Relaxed structures: RbPbBr3

In RbPbBr3 at 2 GPa, every Pb atom was replaced by Ge or Sn. Each began in the structure of RbPbBr3, and the atoms and the lattice relaxed at 2 GPa within its symmetry.

RbGeBr3 (Pm-3m), at 2 GPa, relaxed in LDA (Quantum ESPRESSO):
{"group": "Pm-3m", "cell": {"a": 5.238}, "sites": [["Br", "3d", 0, 0, 0.5], ["Ge", "1a", 0, 0, 0], ["Rb", "1b", 0.5, 0.5, 0.5]]}

RbSnBr3 (Pm-3m), at 2 GPa, relaxed in LDA (Quantum ESPRESSO):
{"group": "Pm-3m", "cell": {"a": 5.515}, "sites": [["Br", "3d", 0, 0, 0.5], ["Rb", "1b", 0.5, 0.5, 0.5], ["Sn", "1a", 0, 0, 0]]}
